Relaxed structures: GaS

Biaxial strain was applied to GaS in the (0001) plane. Positive strain is tensile. The atoms and the rest of the lattice relaxed, so that the only stress is the imposed one.

GaS (R-3m), -2.4% biaxial strain in the (0001) plane, relaxed in PBE+D3(BJ) (GPAW):
{"group": "R-3m", "cell": {"a": 3.53, "c": 23.378}, "sites": [["Ga", "6c", 0, 0, 0.0524], ["S", "6c", 0, 0, 0.2322]]}

GaS (R-3m), -1.2% biaxial strain in the (0001) plane, relaxed in PBE+D3(BJ) (GPAW):
{"group": "R-3m", "cell": {"a": 3.573, "c": 23.23}, "sites": [["Ga", "6c", 0, 0, 0.0527], ["S", "6c", 0, 0, 0.2325]]}

GaS (R-3m), +1.2% biaxial strain in the (0001) plane, relaxed in PBE+D3(BJ) (GPAW):
{"group": "R-3m", "cell": {"a": 3.66, "c": 22.918}, "sites": [["Ga", "6c", 0, 0, 0.0535], ["S", "6c", 0, 0, 0.2331]]}

GaS (R-3m), +2.4% biaxial strain in the (0001) plane, relaxed in PBE+D3(BJ) (GPAW):
{"group": "R-3m", "cell": {"a": 3.703, "c": 22.748}, "sites": [["Ga", "6c", 0, 0, 0.0539], ["S", "6c", 0, 0, 0.2334]]}

GaS (R-3m), +2.4% biaxial strain in the (0001) plane, other dimensions held, relaxed in PBE+D3(BJ) (GPAW):
{"group": "R-3m", "cell": {"a": 3.703, "c": 23.077}, "sites": [["Ga", "6c", 0, 0, 0.0532], ["S", "6c", 0, 0, 0.2345]]}
